Relaxed structures: ZrMoIr2Si2

In ZrMoIr2Si2, one Ir atom in 8 (site 1 of 2) was replaced by Ni or Pt. All runs used one cell of 24 atoms, in which the atoms and the lattice relaxed.

Ni substituting for Ir (site 1 of 2) in ZrMoIr2Si2 (Pmn21), 1 in 8, relaxed in r2SCAN (VASP):
24
Lattice="-3.7796 6.4551 0.0026 -3.7796 -6.4551 -0.0026 3.7796 0.0029 7.3171" pbc="T T T"
Ni -1.89 -0.739 0.445
Ir -5.669 -0.673 0.462
Si -1.89 -3.19 0.918
Si -1.89 3.332 0.913
Mo -3.915 -5.064 1.265
Mo -3.644 1.391 1.267
Zr -3.764 -1.733 2.37
Zr -0.016 -1.733 2.37
Si -5.669 0.227 2.716
Si -1.89 0.208 2.742
Ir -1.89 -3.873 3.176
Ir -1.89 2.637 3.23
Ir -3.782 0.702 4.141
Ir 0.002 0.702 4.141
Si -0.012 -3.295 4.576
Si 0.012 3.16 4.579
Mo -1.89 -1.419 4.887
Mo -1.89 5.052 4.902
Zr -1.89 1.728 6.035
Zr 1.89 1.733 6.053
Si -3.827 -0.212 6.441
Si 0.047 -0.212 6.441
Ir 0.025 -2.576 6.867
Ir -0.025 3.879 6.87

Ni substituting for Ir (site 1 of 2) in ZrMoIr2Si2 (Pmn21), 1 in 8, relaxed in PBEsol (VASP):
24
Lattice="-3.7707 6.4071 0.0007 -3.7707 -6.4071 -0.0007 3.7707 0.0008 7.2901" pbc="T T T"
Ni -1.885 -0.725 0.445
Ir -5.656 -0.666 0.454
Si -1.885 -3.173 0.916
Si -1.885 3.301 0.909
Mo -3.889 -5.017 1.268
Mo -3.653 1.39 1.269
Zr -3.758 -1.73 2.358
Zr -0.013 -1.73 2.358
Si -5.656 0.209 2.708
Si -1.885 0.188 2.722
Ir -1.885 -3.845 3.175
Ir -1.885 2.607 3.216
Ir -3.771 0.693 4.119
Ir 0.001 0.693 4.119
Si -0.009 -3.265 4.563
Si 0.009 3.142 4.564
Mo -1.885 -1.409 4.875
Mo -1.885 5.007 4.886
Zr -1.885 1.718 6.009
Zr 1.885 1.73 6.023
Si -3.822 -0.199 6.415
Si 0.051 -0.199 6.415
Ir 0.024 -2.557 6.847
Ir -0.024 3.85 6.847

Pt substituting for Ir (site 1 of 2) in ZrMoIr2Si2 (Pmn21), 1 in 8, relaxed in r2SCAN (VASP):
24
Lattice="-3.7983 6.4832 -0.0065 -3.7983 -6.4832 0.0065 3.7983 -0.0074 7.3437" pbc="T T T"
Ir -5.697 -0.733 0.476
Pt -1.899 -0.648 0.485
Si -1.899 -3.168 0.922
Si -1.899 3.288 0.921
Mo -3.723 -5.052 1.27
Mo -3.873 1.431 1.264
Zr -3.819 -1.758 2.403
Zr 0.021 -1.758 2.403
Si -5.697 0.208 2.755
Si -1.899 0.21 2.796
Ir -1.899 -3.858 3.229
Ir -1.899 2.587 3.196
Ir -3.812 0.701 4.144
Ir 0.013 0.701 4.144
Si 0.008 -3.328 4.597
Si -0.008 3.155 4.59
Mo -1.899 -1.432 4.924
Mo -1.899 5.047 4.895
Zr -1.899 1.741 6.056
Zr 1.899 1.753 6.062
Si -3.777 -0.219 6.415
Si -0.022 -0.219 6.415
Ir -0.002 -2.612 6.885
Ir 0.002 3.872 6.879

Pt substituting for Ir (site 1 of 2) in ZrMoIr2Si2 (Pmn21), 1 in 8, relaxed in PBEsol (VASP):
24
Lattice="-3.7916 6.4299 -0.0084 -3.7916 -6.4299 0.0084 3.7916 -0.0095 7.3161" pbc="T T T"
Ir -5.687 -0.708 0.468
Pt -1.896 -0.658 0.476
Si -1.896 -3.164 0.924
Si -1.896 3.268 0.915
Mo -3.763 -5.007 1.274
Mo -3.821 1.423 1.266
Zr -3.809 -1.752 2.389
Zr 0.017 -1.752 2.389
Si -5.687 0.191 2.74
Si -1.896 0.189 2.784
Ir -1.896 -3.841 3.214
Ir -1.896 2.571 3.195
Ir -3.803 0.693 4.122
Ir 0.011 0.693 4.122
Si 0.004 -3.293 4.583
Si -0.004 3.137 4.575
Mo -1.896 -1.428 4.911
Mo -1.896 5.005 4.883
Zr -1.896 1.732 6.026
Zr 1.896 1.741 6.034
Si -3.774 -0.204 6.388
Si -0.018 -0.204 6.388
Ir 0.001 -2.589 6.868
Ir -0.001 3.841 6.86
